Relaxed structures: SrCaZnP2

Biaxial strain was applied to SrCaZnP2 in the (001) plane. Positive strain is tensile. Indices refer to the conventional cell of the ordered crystal (Cmc21). The atoms and the rest of the lattice relaxed, so that the only stress is the imposed one.

SrCaZnP2 (Cmc21), relaxed in PBEsol (VASP):
{"group": "Cmc2_1", "cell": {"a": 4.115, "b": 16.003, "c": 6.868}, "sites": [["Ca", "4a", 0, 0.0279, 0.6832], ["P", "4a", 0, 0.1632, 0.4268], ["P", "4a", 0, 0.4415, 0.4754], ["Sr", "4a", 0, 0.2033, 0.9977], ["Zn", "4a", 0, 0.4083, 0.8388]]}

SrCaZnP2 (Cmc21), -1% biaxial strain in the (001) plane, relaxed in HSE06 (VASP):
{"group": "Cmc2_1", "cell": {"a": 4.115, "b": 16.045, "c": 7.046}, "sites": [["Ca", "4a", 0, 0.0297, 0.6817], ["P", "4a", 0, 0.1636, 0.4233], ["P", "4a", 0, 0.4417, 0.4752], ["Sr", "4a", 0, 0.2032, 0.0041], ["Zn", "4a", 0, 0.4083, 0.8376]]}

SrCaZnP2 (Cmc21), -1% biaxial strain in the (001) plane, relaxed in PBEsol (VASP):
{"group": "Cmc2_1", "cell": {"a": 4.074, "b": 15.843, "c": 6.943}, "sites": [["Ca", "4a", 0, 0.0294, 0.6826], ["P", "4a", 0, 0.1634, 0.4236], ["P", "4a", 0, 0.4415, 0.4753], ["Sr", "4a", 0, 0.2038, 0.0026], ["Zn", "4a", 0, 0.4089, 0.8378]]}

SrCaZnP2 (Cmc21), -1% biaxial strain in the (001) plane, relaxed in r2SCAN (VASP):
{"group": "Cmc2_1", "cell": {"a": 4.109, "b": 16.028, "c": 7.034}, "sites": [["Ca", "4a", 0, 0.0293, 0.6828], ["P", "4a", 0, 0.1627, 0.4228], ["P", "4a", 0, 0.4418, 0.4759], ["Sr", "4a", 0, 0.2035, 0.0027], ["Zn", "4a", 0, 0.4088, 0.8378]]}

SrCaZnP2 (Cmc21), -2% biaxial strain in the (001) plane, relaxed in HSE06 (VASP):
{"group": "Cmc2_1", "cell": {"a": 4.073, "b": 15.883, "c": 7.124}, "sites": [["Ca", "4a", 0, 0.0312, 0.819], ["P", "4a", 0, 0.1639, 0.0797], ["P", "4a", 0, 0.4417, 0.0252], ["Sr", "4a", 0, 0.2036, 0.4913], ["Zn", "4a", 0, 0.4089, 0.663]]}

SrCaZnP2 (Cmc21), -2% biaxial strain in the (001) plane, relaxed in PBEsol (VASP):
{"group": "Cmc2_1", "cell": {"a": 4.033, "b": 15.683, "c": 7.023}, "sites": [["Ca", "4a", 0, 0.031, 0.682], ["P", "4a", 0, 0.1636, 0.4204], ["P", "4a", 0, 0.4414, 0.4752], ["Sr", "4a", 0, 0.2043, 0.0076], ["Zn", "4a", 0, 0.4095, 0.8367]]}

SrCaZnP2 (Cmc21), -2% biaxial strain in the (001) plane, relaxed in r2SCAN (VASP):
{"group": "Cmc2_1", "cell": {"a": 4.068, "b": 15.866, "c": 7.111}, "sites": [["Ca", "4a", 0, 0.0307, 0.818], ["P", "4a", 0, 0.1629, 0.0803], ["P", "4a", 0, 0.4418, 0.0248], ["Sr", "4a", 0, 0.2039, 0.4929], ["Zn", "4a", 0, 0.4094, 0.6621]]}

SrCaZnP2 (Cmc21), -3% biaxial strain in the (001) plane, relaxed in HSE06 (VASP):
{"group": "Cmc2_1", "cell": {"a": 4.032, "b": 15.72, "c": 7.205}, "sites": [["Ca", "4a", 0, 0.0327, 0.6803], ["P", "4a", 0, 0.1642, 0.4174], ["P", "4a", 0, 0.4417, 0.4744], ["Sr", "4a", 0, 0.204, 0.0131], ["Zn", "4a", 0, 0.4095, 0.8367]]}

SrCaZnP2 (Cmc21), -3% biaxial strain in the (001) plane, relaxed in PBEsol (VASP):
{"group": "Cmc2_1", "cell": {"a": 3.992, "b": 15.523, "c": 7.102}, "sites": [["Ca", "4a", 0, 0.0327, 0.6816], ["P", "4a", 0, 0.1639, 0.4175], ["P", "4a", 0, 0.4414, 0.4752], ["Sr", "4a", 0, 0.2047, 0.0123], ["Zn", "4a", 0, 0.41, 0.8353]]}

SrCaZnP2 (Cmc21), -3% biaxial strain in the (001) plane, relaxed in r2SCAN (VASP):
{"group": "Cmc2_1", "cell": {"a": 4.026, "b": 15.704, "c": 7.192}, "sites": [["Ca", "4a", 0, 0.0322, 0.6813], ["P", "4a", 0, 0.1631, 0.4166], ["P", "4a", 0, 0.4418, 0.4746], ["Sr", "4a", 0, 0.2043, 0.0117], ["Zn", "4a", 0, 0.4102, 0.8377]]}

SrCaZnP2 (Cmc21), -3% biaxial strain in the (001) plane, other dimensions held, relaxed in HSE06 (VASP):
{"group": "Cmc2_1", "cell": {"a": 4.032, "b": 15.72, "c": 6.97}, "sites": [["Ca", "4a", 0, 0.0309, 0.6822], ["P", "4a", 0, 0.1647, 0.4233], ["P", "4a", 0, 0.4414, 0.4746], ["Sr", "4a", 0, 0.2035, 0.0045], ["Zn", "4a", 0, 0.4083, 0.8373]]}

SrCaZnP2 (Cmc21), -3% biaxial strain in the (001) plane, other dimensions held, relaxed in PBEsol (VASP):
{"group": "Cmc2_1", "cell": {"a": 3.992, "b": 15.523, "c": 6.868}, "sites": [["Ca", "4a", 0, 0.0307, 0.6831], ["P", "4a", 0, 0.1645, 0.4236], ["P", "4a", 0, 0.4411, 0.4748], ["Sr", "4a", 0, 0.2039, 0.0032], ["Zn", "4a", 0, 0.4088, 0.8372]]}

SrCaZnP2 (Cmc21), -3% biaxial strain in the (001) plane, other dimensions held, relaxed in r2SCAN (VASP):
{"group": "Cmc2_1", "cell": {"a": 4.026, "b": 15.704, "c": 6.955}, "sites": [["Ca", "4a", 0, 0.0305, 0.6834], ["P", "4a", 0, 0.1637, 0.4227], ["P", "4a", 0, 0.4414, 0.4753], ["Sr", "4a", 0, 0.2037, 0.003], ["Zn", "4a", 0, 0.4089, 0.8376]]}
